Computed properties of FeIr2Co (P4/mmm)

FeIr2Co was modelled from MnIr2Co (P4/mmm) by replacing Mn by Fe.

The geometry is from PBEsol (VASP, 500 eV cutoff) under symmetry constraints. Single-point runs followed with the hybrid HSE06 (our DFT code).

Computing times, on virtual CPUs of a shared AMD EPYC server
Method | k-points | One run
PBEsol (VASP) | 10×10×10 | not given
r2SCAN+rVV10 (our DFT code) | 10×10×10 | 39 s on 1 CPU
HSE06 (our DFT code) | 10×10×10 | 46 s on 8 CPUs
HISS (our DFT code) | 10×10×10 | 76 s on 8 CPUs
RPA@PBEsol (VASP) | n/a | not given
PBEsol+DMFT (w2dynamics) | 10×10×10 | not given
One run is the wall time to compute the 4-atom cell from scratch, at fixed geometry with those k-points, plus any analysis of its bands, orbitals and charges, which differs between methods. The RPA's time for a cell covers about twenty starts of its program, on the primitive cell and several k-meshes, which count as one run. DMFT's k-points and times are for primitive cells, which can have fewer atoms, and one run covers its bands and all the iterations of its loop.

The anisotropy is the energy with the spins across an axis, as a mean over such directions, less that with them along it. Here that axis is the crystal's main axis of symmetry. It is the spin-orbit part alone, with no dipolar or shape energy, for a perfectly ordered crystal at 0 K, from the magnetic force theorem on a finer k-mesh than the one listed (in the first method, 17×17×18). In tests on 17 metals, PBEsol gave the measured sign for 16, but came within a factor of two for only 10. HSE06 tends to make a metal's bands too wide and its moments too large, so a GGA is often nearer to measurement. Bulk FeIr2Co (FeIr2Co) was computed with parallel spins. At its relaxed geometry under PBEsol, the lower of two antiparallel starts ends within 15 meV per magnetic atom, so the true order is left open.

data_FeIr2Co
_symmetry_space_group_name_H-M 'P4/mmm'
_symmetry_Int_Tables_number 123
_cell_length_a 3.724
_cell_length_b 3.724
_cell_length_c 3.554
_cell_angle_alpha 90
_cell_angle_beta 90
_cell_angle_gamma 90
loop_
_atom_site_label
_atom_site_fract_x
_atom_site_fract_y
_atom_site_fract_z
Fe1 0 0 0
Co1 0.5 0.5 0
Ir1 0 0.5 0.5

Formation energy (eV/atom): PBEsol gives −0.022
Spin moment per atom (μB): PBEsol gives 0.70, HSE06 gives 1.52
Volume per atom (Å³): PBEsol gives 12.32
Magnetocrystalline anisotropy (positive for an easy axis), in meV/atom: PBEsol gives −0.652

It has no band gap in PBEsol, and the states at the Fermi level are mainly Ir d, Fe d and Co d. It has none in HSE06 or HISS either. Dynamical mean-field theory (PBEsol+DMFT in w2dynamics; U = 7.3 eV and J = 0.88 eV on Co d; U = 6.6 eV and J = 0.82 eV on Fe d) describes the paramagnet at 600 K. Such results depend on U and J. The paramagnet is a metal whose quasiparticles are damped, so its mass enhancement is rough. It has a mass enhancement of 2.2 and unscreened d moments of up to 1.4 μB.

At 0 K, PBEsol in our DFT code finds no imaginary vibration at the zone centre, though the machine-learned potential SevenNet-0 finds a vibration that is very soft or unstable. The RPA's numerical error is about 5 meV per atom in a crystal with a clear gap and 15 in one without (40 in a magnetic metal), or at times three times that, so it doesn't resolve smaller differences. Its formation energies count from magnetic elements whose own energies can be 0.1 to 0.2 eV per atom off. In RPA@PBEsol (VASP), at the PBEsol geometry and so with some strain energy, this crystal's formation energy from the elements is 0.014 eV/atom.